Relaxed structures: Hf7TiC4N4

One point defect at a time was put into Hf7TiC4N4: C vacancy (next to 4 Hf and 2 Ti); N-on-C antisite (next to 4 Hf and 2 Ti); N interstitial. The perfect cell has 32 atoms. Its lattice was held, and the atoms relaxed.

Hf7TiC4N4 (Pmm2), relaxed in PBE (VASP):
{"group": "Pmm2", "cell": {"a": 3.236, "b": 9.072, "c": 6.482}, "sites": [["C", "1c", 0.5, 0, 0.2537], ["C", "1d", 0.5, 0.5, 0.2471], ["C", "2g", 0, 0.2545, 0.997], ["Hf", "1a", 0, 0, 0.0023], ["Hf", "1a", 0, 0, 0.4965], ["Hf", "1b", 0, 0.5, 0.4917], ["Hf", "2h", 0.5, 0.2525, 0.2443], ["Hf", "2h", 0.5, 0.2567, 0.7571], ["N", "1c", 0.5, 0, 0.7463], ["N", "1d", 0.5, 0.5, 0.7474], ["N", "2g", 0, 0.2507, 0.5042], ["Ti", "1b", 0, 0.5, 0.0096]]}

A neutral C vacancy (next to 4 Hf and 2 Ti) in Hf7TiC4N4 (Pmm2), 32-atom cell, relaxed in PBE (VASP):
{"group": "Amm2", "cell": {"a": 9.072, "b": 6.471, "c": 12.964}, "sites": [["C", "2a", 0, 0, 0.1232], ["C", "2a", 0, 0, 0.6238], ["C", "2b", 0.5, 0, 0.1261], ["C", "8f", 0.2556, 0.2491, 0.7505], ["Hf", "4c", 0.2458, 0, 0.6265], ["Hf", "4c", 0.2526, 0, 0.3723], ["Hf", "4c", 0.2537, 0, 0.1277], ["Hf", "4c", 0.2543, 0, 0.8713], ["Hf", "4d", 0, 0.2482, 0.0012], ["Hf", "4d", 0, 0.2484, 0.2493], ["Hf", "4e", 0.5, 0.2431, 0.9982], ["N", "2a", 0, 0, 0.3764], ["N", "2a", 0, 0, 0.8764], ["N", "2b", 0.5, 0, 0.3734], ["N", "2b", 0.5, 0, 0.8769], ["N", "8f", 0.251, 0.25, 0.9984], ["Ti", "4e", 0.5, 0.2309, 0.2543]]}

A neutral N-on-C antisite (next to 4 Hf and 2 Ti) in Hf7TiC4N4 (Pmm2), 32-atom cell, relaxed in PBE (VASP):
32
Lattice="-6.471 0 0 3.2355 0 6.4819 0 9.0723 0" pbc="T T T"
C -3.232 2.318 0.016
C -0.004 2.318 0.016
C -3.232 6.755 0.016
C -0.004 6.755 0.016
N -4.853 0 1.645
N -1.618 0 1.647
Hf -4.853 2.322 1.57
Hf -1.618 2.324 1.572
N -4.853 4.536 1.641
Hf -4.853 6.75 1.57
Hf -1.618 6.748 1.572
N -1.618 4.536 1.656
N -3.243 2.285 3.22
N 0.007 2.285 3.22
N -3.243 6.787 3.22
N 0.007 6.787 3.22
Hf -3.237 0 3.266
Hf 0.001 0 3.266
Hf -3.217 4.536 3.291
Hf -0.018 4.536 3.291
C -1.618 0 4.837
C 1.618 0 4.838
N 1.618 4.536 4.839
Hf -1.618 2.287 4.899
Hf 1.618 2.294 4.906
C -1.618 4.536 4.874
Hf -1.618 6.785 4.899
Hf 1.618 6.778 4.906
Ti -3.203 4.536 6.426
Ti -0.032 4.536 6.426
Hf -3.236 0 6.466
Hf 0.001 0 6.466

A neutral N interstitial in Hf7TiC4N4 (Pmm2), 32-atom cell, relaxed in PBE (VASP):
33
Lattice="-6.471 0 0 3.2355 0 6.4819 0 9.0723 0" pbc="T T T"
Hf -3.197 0 0.016
Hf 0.021 0 0.041
C -6.423 2.282 0.085
C -3.218 2.294 0.059
C -6.423 6.79 0.085
C -3.218 6.778 0.059
Ti 0.131 4.536 0.289
Hf -4.817 2.26 1.642
Hf -1.584 2.273 1.61
N -1.563 4.536 1.616
Hf -4.817 6.812 1.642
Hf -1.584 6.799 1.61
N -4.83 0 1.691
N -1.595 0 1.69
N -4.815 4.536 1.672
Hf -3.181 4.536 3.116
Hf -3.205 0 3.307
Hf 0.029 0 3.325
N -3.204 2.272 3.254
N 0.009 2.252 3.261
Hf -0.087 4.536 3.283
N -3.204 6.801 3.254
N 0.009 6.82 3.261
C -1.588 0 4.888
C 1.641 0 4.885
Hf -1.592 2.266 4.944
Hf 1.662 2.327 4.945
C -1.468 4.536 4.938
C 1.282 4.536 4.867
Hf 1.662 6.746 4.945
Hf -1.592 6.806 4.944
N -3.848 4.536 5.024
Ti -0.099 4.536 6.43
